Relaxed structures: Mg2ZnO3

The Mg and Zn atoms of Mg2ZnO3 were arranged in different patterns on the sites that they share. All patterns used one cell of 12 atoms with 6 of these sites, and the atoms and the lattice relaxed.

Mg2ZnO3 (P3m1), P3m1 order with 33% unlike pairs, relaxed in LDA (VASP):
{"group": "P3m1", "cell": {"a": 3.242, "c": 15.123}, "sites": [["Mg", "1b", "1/3", "2/3", 0.3348], ["Mg", "1c", "2/3", "1/3", 0.1682], ["Mg", "1c", "2/3", "1/3", 0.5018], ["Mg", "1c", "2/3", "1/3", 0.8352], ["O", "1b", "1/3", "2/3", 0.1338], ["O", "1b", "1/3", "2/3", 0.4647], ["O", "1b", "1/3", "2/3", 0.8003], ["O", "1c", "2/3", "1/3", 0.2981], ["O", "1c", "2/3", "1/3", 0.6321], ["O", "1c", "2/3", "1/3", 0.9656], ["Zn", "1b", "1/3", "2/3", 0.004], ["Zn", "1b", "1/3", "2/3", 0.6705]]}

Mg2ZnO3 (P63mc), relaxed in LDA (VASP):
{"group": "P6_3mc", "cell": {"a": 3.241, "c": 15.128}, "sites": [["Mg", "2b", "1/3", "2/3", 0.336], ["Mg", "2b", "1/3", "2/3", 0.6689], ["O", "2b", "1/3", "2/3", 0.1344], ["O", "2b", "1/3", "2/3", 0.4663], ["O", "2b", "1/3", "2/3", 0.7988], ["Zn", "2b", "1/3", "2/3", 0.0047]]}

Mg2ZnO3 (P3m1), P3m1 order with 17% unlike pairs, relaxed in LDA (VASP):
{"group": "P3m1", "cell": {"a": 3.239, "c": 15.156}, "sites": [["Mg", "1a", 0, 0, 0.1694], ["Mg", "1a", 0, 0, 0.5025], ["Mg", "1c", "2/3", "1/3", 0.0029], ["Mg", "1c", "2/3", "1/3", 0.3357], ["O", "1a", 0, 0, 0.2989], ["O", "1a", 0, 0, 0.6326], ["O", "1a", 0, 0, 0.9683], ["O", "1c", "2/3", "1/3", 0.1325], ["O", "1c", "2/3", "1/3", 0.4652], ["O", "1c", "2/3", "1/3", 0.801], ["Zn", "1a", 0, 0, 0.8386], ["Zn", "1c", "2/3", "1/3", 0.6709]]}
